Relaxed structures: WO3

In WO3, every O atom was replaced by S or Se. Each began in the structure of WO3, and the atoms and the lattice relaxed within its symmetry.

WO3 (P6/mmm), relaxed in PBEsol (VASP):
{"group": "P6/mmm", "cell": {"a": 7.407, "c": 3.808}, "sites": [["O", "3g", 0, 0.5, 0.5], ["O", "6l", 0.2146, 0.4291, 0], ["W", "3f", 0, 0.5, 0]]}

WO3 (P6/mmm), relaxed in PBE (CP2K):
{"group": "P6/mmm", "cell": {"a": 7.408, "c": 3.809}, "sites": [["O", "3g", 0, 0.5, 0.5], ["O", "6l", 0.2146, 0.4292, 0], ["W", "3f", 0, 0.5, 0]]}

WS3 (P6/mmm), unstable to distortion according to a learned potential, relaxed in PBEsol (VASP):
{"group": "P6/mmm", "cell": {"a": 9.028, "c": 4.637}, "sites": [["S", "3g", 0, 0.5, 0.5], ["S", "6l", 0.2135, 0.4269, 0], ["W", "3f", 0, 0.5, 0]]}

WSe3 (P6/mmm), unstable to distortion according to a learned potential, relaxed in PBEsol (VASP):
{"group": "P6/mmm", "cell": {"a": 9.498, "c": 4.884}, "sites": [["Se", "3g", 0, 0.5, 0.5], ["Se", "6l", 0.211, 0.4219, 0], ["W", "3f", 0, 0.5, 0]]}
